Relaxed structures: MoSi2C3

Biaxial strain was applied to MoSi2C3 in the (0001) plane. Positive strain is tensile. Indices refer to the conventional cell of the ordered crystal (P3m1). The atoms and the rest of the lattice relaxed, so that the only stress is the imposed one.

MoSi2C3 (P3m1), relaxed in PBEsol (VASP):
{"group": "P3m1", "cell": {"a": 3.087, "c": 16.165}, "sites": [["C", "1a", 0, 0, 0.3605], ["C", "1a", 0, 0, 0.8927], ["C", "1b", "1/3", "2/3", 0.0488], ["C", "1b", "1/3", "2/3", 0.7018], ["C", "1c", "2/3", "1/3", 0.2047], ["C", "1c", "2/3", "1/3", 0.547], ["Mo", "1a", 0, 0, 0.4899], ["Mo", "1b", "1/3", "2/3", 0.8333], ["Si", "1a", 0, 0, 0.0103], ["Si", "1b", "1/3", "2/3", 0.1667], ["Si", "1c", "2/3", "1/3", 0.3227], ["Si", "1c", "2/3", "1/3", 0.6678]]}

MoSi2C3 (P3m1), +0.5% biaxial strain in the (0001) plane, relaxed in PBEsol (VASP):
{"group": "P3m1", "cell": {"a": 3.103, "c": 16.128}, "sites": [["C", "1a", 0, 0, 0.3606], ["C", "1a", 0, 0, 0.8923], ["C", "1b", "1/3", "2/3", 0.0485], ["C", "1b", "1/3", "2/3", 0.7019], ["C", "1c", "2/3", "1/3", 0.2046], ["C", "1c", "2/3", "1/3", 0.5469], ["Mo", "1a", 0, 0, 0.4902], ["Mo", "1b", "1/3", "2/3", 0.8336], ["Si", "1a", 0, 0, 0.0101], ["Si", "1b", "1/3", "2/3", 0.1667], ["Si", "1c", "2/3", "1/3", 0.323], ["Si", "1c", "2/3", "1/3", 0.668]]}

MoSi2C3 (P3m1), +1% biaxial strain in the (0001) plane, relaxed in PBEsol (VASP):
{"group": "P3m1", "cell": {"a": 3.118, "c": 16.09}, "sites": [["C", "1a", 0, 0, 0.3606], ["C", "1a", 0, 0, 0.8919], ["C", "1b", "1/3", "2/3", 0.0482], ["C", "1b", "1/3", "2/3", 0.7019], ["C", "1c", "2/3", "1/3", 0.2045], ["C", "1c", "2/3", "1/3", 0.5467], ["Mo", "1a", 0, 0, 0.4906], ["Mo", "1b", "1/3", "2/3", 0.8338], ["Si", "1a", 0, 0, 0.01], ["Si", "1b", "1/3", "2/3", 0.1668], ["Si", "1c", "2/3", "1/3", 0.3232], ["Si", "1c", "2/3", "1/3", 0.6681]]}

MoSi2C3 (P3m1), +1.5% biaxial strain in the (0001) plane, relaxed in PBEsol (VASP):
{"group": "P3m1", "cell": {"a": 3.133, "c": 16.053}, "sites": [["C", "1a", 0, 0, 0.3607], ["C", "1a", 0, 0, 0.8915], ["C", "1b", "1/3", "2/3", 0.0479], ["C", "1b", "1/3", "2/3", 0.702], ["C", "1c", "2/3", "1/3", 0.2044], ["C", "1c", "2/3", "1/3", 0.5465], ["Mo", "1a", 0, 0, 0.4909], ["Mo", "1b", "1/3", "2/3", 0.834], ["Si", "1a", 0, 0, 0.0098], ["Si", "1b", "1/3", "2/3", 0.1668], ["Si", "1c", "2/3", "1/3", 0.3235], ["Si", "1c", "2/3", "1/3", 0.6682]]}

MoSi2C3 (P3m1), +1.5% biaxial strain in the (0001) plane, other dimensions held, relaxed in PBEsol (VASP):
{"group": "P3m1", "cell": {"a": 3.133, "c": 16.165}, "sites": [["C", "1a", 0, 0, 0.3608], ["C", "1a", 0, 0, 0.8917], ["C", "1b", "1/3", "2/3", 0.0481], ["C", "1b", "1/3", "2/3", 0.7021], ["C", "1c", "2/3", "1/3", 0.2045], ["C", "1c", "2/3", "1/3", 0.5464], ["Mo", "1a", 0, 0, 0.4907], ["Mo", "1b", "1/3", "2/3", 0.834], ["Si", "1a", 0, 0, 0.0098], ["Si", "1b", "1/3", "2/3", 0.1667], ["Si", "1c", "2/3", "1/3", 0.3233], ["Si", "1c", "2/3", "1/3", 0.6681]]}
